Magnetic moments of RbLi7Co2O6 (C2/m)

The starting structure is that of RbNa7Co2O6 (C2/m), with Na replaced by Li.

VASP relaxed the atoms and the lattice in PBE+U, with PBE PAW potentials (Li_sv, O, Co, Rb_sv), a 520 eV cutoff, Gaussian smearing of 0.05 eV, U = 3.32 eV on Co d and 7×7×2 k-points along the computed cell's own vectors. r2SCAN was run once at that geometry, with no U, from the same starting spins. The spins are collinear and spin–orbit coupling is left out, so no moment has an orbital part. An atom's moment is the part within a sphere round it, so the atoms' moments needn't add up to the cell's. In a test, such moments on V to Ni lay typically 0.2 to 0.4 μB from measured ordered moments. In a test, a search of spin orders like the one below ended with antiparallel spins for three in four known antiferromagnets, and with parallel ones for seven in eight ferromagnets.

Computing times, on virtual CPUs of a shared Intel Xeon server
Method | k-points | Work | Runs | Total CPU time
PBE+U (VASP) | 7×7×2 | 1 cell of 16 atoms, relaxed | 7 | 83 min
r2SCAN (VASP) | 7×7×2 | 1 cell of 16 atoms, fixed geometry | 1 | 38 min
A total includes any relaxation, mostly from another method's geometry, and further runs for band edges, spin states, other properties or references, whose cells and meshes can differ.

The PBE+U formation energy is against the pure elements, each relaxed by the same method but with no U on Co. It includes the fitted corrections of Wang et al. (2021) that the Materials Project uses: −0.687 eV for each O and −1.638 eV for each Co. In a test on known compounds, such values lay typically 0.05 eV per atom from measured enthalpies, and over 0.18 in one case of ten. It doesn't show whether the crystal is stable against other compounds.

The crystal is monoclinic (C2/m). Its 16-atom cell in fractional coordinates:
a, b, c = 5.405, 5.405, 10.03 Å; α, β, γ = 86.98°, 86.98°, 39.65°
Li 0.1824 0.1824 0.2352
Li 0.2661 0.2661 0.596
Li 0.7554 0.7554 0.0833
Li 0.7339 0.7339 0.404
Li 0.8176 0.8176 0.7648
Li 0.2446 0.2446 0.9167
Li 0.5 0.5 0
O 0.387 0.387 0.7556
O 0.3324 0.3324 0.0909
O 0.6676 0.6676 0.9091
O 0.3063 0.3063 0.3909
O 0.613 0.613 0.2444
O 0.6937 0.6937 0.6091
Co 0.4335 0.4335 0.248
Co 0.5665 0.5665 0.752
Rb 0 0 0.5

Spin moments in μB, in the same order of atoms:
PBE+U: 0.00 0.00 0.00 0.00 0.00 0.00 0.00 −0.13 0.09 −0.09 0.11 0.13 −0.11 2.57 −2.57 0.00
r2SCAN: 0.00 0.00 0.00 0.00 0.00 0.00 0.00 −0.16 0.11 −0.11 0.14 0.16 −0.14 2.51 −2.51 0.00

Net spin moment of the 16-atom cell: PBE+U gives 0.00 μB, r2SCAN gives 0.00 μB
Formation energy: PBE+U gives −1.824 eV/atom
Volume: PBE+U gives 11.67 Å³ per atom

In PBE+U the state given has antiparallel spins that cancel, and a gap at the computed k-points. Its spins started with sizes of 4 μB on Co. The crystal was first relaxed from a start with parallel spins, and one other pattern of signs was then tried at that geometry. That lay 2 meV per atom of Co below the first state, so it was relaxed in its turn and is the one given. The first had parallel spins, with a net moment of 6.00 μB for this cell. So small a difference leaves the true order open. The relaxation kept the symmetry of the atoms and their starting spins. Any distortions of under 0.02 Å were then averaged out.